Relaxed structures: Zn4SSeTe2

Films of Zn4SSeTe2 with (11-20) faces were cut to different thicknesses. Each has the bulk's composition, and bare surfaces. Indices refer to the conventional cell of the ordered crystal (P3m1). The in-plane lattice was held at the bulk's, and all atoms relaxed.

Zn4SSeTe2 (P3m1), relaxed in PBEsol (GPAW):
{"group": "P3m1", "cell": {"a": 4.082, "c": 13.398}, "sites": [["S", "1a", 0, 0, 0.4462], ["Se", "1c", "2/3", "1/3", 0.6759], ["Te", "1a", 0, 0, 0.9284], ["Te", "1c", "2/3", "1/3", 0.1973], ["Zn", "1a", 0, 0, 0.2733], ["Zn", "1a", 0, 0, 0.7328], ["Zn", "1c", "2/3", "1/3", 0.0033], ["Zn", "1c", "2/3", "1/3", 0.4929]]}

The (11-20) surface of Zn4SSeTe2 (P3m1), 4.1 Å film, relaxed in PBEsol (GPAW):
16
Lattice="13.398 0 0 0 7.0704 0 0 0 15.0413" pbc="T T F"
Te 1.002 3.467 6.136
Te 10.938 5.897 6.119
Se 4.38 5.79 6.411
S 7.627 3.694 6.645
Zn 13.274 5.553 7.135
Zn 3.333 3.778 7.155
Zn 6.6 5.616 7.229
Zn 9.787 3.913 7.266
Zn 9.787 0.378 7.775
Zn 6.6 2.081 7.812
Zn 3.333 0.243 7.886
Zn 13.274 2.018 7.907
S 7.627 0.159 8.396
Se 4.38 2.255 8.631
Te 10.938 2.362 8.922
Te 1.002 7.002 8.906

The (11-20) surface of Zn4SSeTe2 (P3m1), 6.1 Å film, relaxed in PBEsol (GPAW):
24
Lattice="13.398 0 0 0 7.0704 0 0 0 17.0826" pbc="T T F"
Te 0.982 3.353 6.194
Te 10.774 6.071 6.191
Se 4.377 5.988 6.44
S 7.5 3.51 6.6
Zn 13.185 5.51 6.831
Zn 9.684 3.905 6.921
Zn 3.359 3.903 6.966
Zn 6.605 5.526 7.085
S 7.57 0.016 8.541
Se 4.366 2.328 8.541
Te 10.928 2.333 8.541
Zn 6.865 2.384 8.541
Zn 0.194 2.497 8.541
Zn 9.948 6.934 8.541
Te 0.98 7.049 8.541
Zn 3.643 6.985 8.541
Zn 6.605 5.526 9.998
Zn 3.359 3.903 10.117
Zn 9.684 3.905 10.162
Zn 13.185 5.51 10.252
S 7.5 3.51 10.482
Se 4.377 5.988 10.643
Te 0.982 3.353 10.889
Te 10.774 6.071 10.892

The (11-20) surface of Zn4SSeTe2 (P3m1), 8.2 Å film, relaxed in PBEsol (GPAW):
32
Lattice="13.398 0 0 0 7.0704 0 0 0 19.1238" pbc="T T F"
Te 0.997 3.383 6.106
Te 10.779 6.03 6.071
Se 4.353 5.945 6.466
S 7.473 3.564 6.699
Zn 13.164 5.489 6.849
Zn 9.656 3.959 7.001
Zn 3.324 3.885 7.065
Zn 6.541 5.544 7.252
Zn 0.094 2.431 8.344
Zn 9.91 6.991 8.337
Te 0.949 7.042 8.543
Zn 3.586 7.024 8.481
S 7.562 0.033 8.602
Se 4.371 2.317 8.597
Zn 6.861 2.362 8.558
Te 10.865 2.351 8.577
S 7.562 3.568 10.522
Se 4.371 5.852 10.527
Te 10.865 5.886 10.546
Te 0.949 3.507 10.581
Zn 3.586 3.489 10.643
Zn 6.861 5.897 10.566
Zn 9.91 3.456 10.787
Zn 0.094 5.966 10.78
Zn 6.541 2.009 11.872
Zn 3.324 0.349 12.058
Zn 9.656 0.424 12.123
Zn 13.164 1.954 12.275
S 7.473 0.028 12.425
Se 4.353 2.41 12.657
Te 0.997 6.918 13.018
Te 10.779 2.495 13.052

The (11-20) surface of Zn4SSeTe2 (P3m1), 10.2 Å film, relaxed in PBEsol (GPAW):
40
Lattice="13.398 0 0 0 7.0704 0 0 0 21.1651" pbc="T T F"
Te 0.995 3.379 6.099
Te 10.738 6.05 6.078
Se 4.349 5.962 6.51
S 7.433 3.556 6.756
Zn 13.139 5.486 6.784
Zn 9.621 3.958 6.944
Zn 3.313 3.896 7.066
Zn 6.525 5.544 7.308
Zn 0.1 2.435 8.352
Te 0.945 7.047 8.449
Zn 9.884 6.992 8.37
Te 10.872 2.34 8.463
Zn 3.58 7.02 8.541
Se 4.353 2.312 8.593
Zn 6.831 2.367 8.64
S 7.545 0.041 8.663
Te 0.97 3.503 10.583
Zn 3.597 3.527 10.583
S 7.531 3.543 10.583
Zn 9.874 3.482 10.583
Zn 0.012 5.911 10.583
Se 4.396 5.876 10.583
Zn 6.884 5.885 10.583
Te 10.801 5.909 10.583
S 7.545 0.041 12.502
Zn 6.831 2.367 12.525
Se 4.353 2.312 12.572
Zn 3.58 7.02 12.624
Te 10.872 2.34 12.702
Te 0.945 7.047 12.716
Zn 0.1 2.435 12.813
Zn 9.884 6.992 12.795
Zn 6.525 5.544 13.857
Zn 3.313 3.896 14.099
Zn 9.621 3.958 14.221
S 7.433 3.556 14.409
Zn 13.139 5.486 14.381
Se 4.349 5.962 14.655
Te 0.995 3.379 15.066
Te 10.738 6.05 15.087
